Relaxed structures: SrMoO4

In SrMoO4, every Sr atom was replaced by Ca or Ba. Each began in the structure of SrMoO4, and the atoms and the lattice relaxed within its symmetry.

SrMoO4 (Cmcm), relaxed in LDA (GPAW):
{"group": "Cmcm", "cell": {"a": 7.441, "b": 6.612, "c": 7.515}, "sites": [["Mo", "4c", 0, 0.3734, 0.75], ["O", "8f", 0, 0.2136, 0.5658], ["O", "8g", 0.1864, 0.4664, 0.25], ["Sr", "4c", 0, 0.1202, 0.25]]}

CaMoO4 (Cmcm), unstable to distortion according to a learned potential, relaxed in LDA (GPAW):
{"group": "Cmcm", "cell": {"a": 7.173, "b": 6.331, "c": 7.187}, "sites": [["Ca", "4c", 0, 0.112, 0.25], ["Mo", "4c", 0, 0.3774, 0.75], ["O", "8f", 0, 0.2115, 0.5567], ["O", "8g", 0.1933, 0.4558, 0.25]]}

BaMoO4 (Cmcm), relaxed in LDA (GPAW):
{"group": "Cmcm", "cell": {"a": 7.768, "b": 6.965, "c": 7.902}, "sites": [["Ba", "4c", 0, 0.1304, 0.25], ["Mo", "4c", 0, 0.3659, 0.75], ["O", "8f", 0, 0.2135, 0.5751], ["O", "8g", 0.1788, 0.4823, 0.25]]}

BaMoO4 (Cmcm), held on the lattice of SrMoO4, relaxed in PBEsol (VASP):
{"group": "Cmcm", "cell": {"a": 7.603, "b": 6.743, "c": 7.652}, "sites": [["Ba", "4c", 0, 0.1069, 0.25], ["Mo", "4c", 0, 0.3936, 0.75], ["O", "8f", 0, 0.2353, 0.5668], ["O", "8g", 0.1851, 0.4483, 0.25]]}

BaMoO4 (Cmcm), held on the lattice of SrMoO4, relaxed in LDA (GPAW):
{"group": "Cmcm", "cell": {"a": 7.439, "b": 6.612, "c": 7.516}, "sites": [["Ba", "4c", 0, 0.0977, 0.25], ["Mo", "4c", 0, 0.4044, 0.75], ["O", "8f", 0, 0.2472, 0.5655], ["O", "8g", 0.1863, 0.4371, 0.25]]}

BaMoO4 (Cmcm), held on the lattice of SrMoO4, relaxed in r2SCAN (VASP):
{"group": "Cmcm", "cell": {"a": 7.638, "b": 6.798, "c": 7.677}, "sites": [["Ba", "4c", 0, 0.1054, 0.25], ["Mo", "4c", 0, 0.3958, 0.75], ["O", "8f", 0, 0.2392, 0.5671], ["O", "8g", 0.1845, 0.4478, 0.25]]}
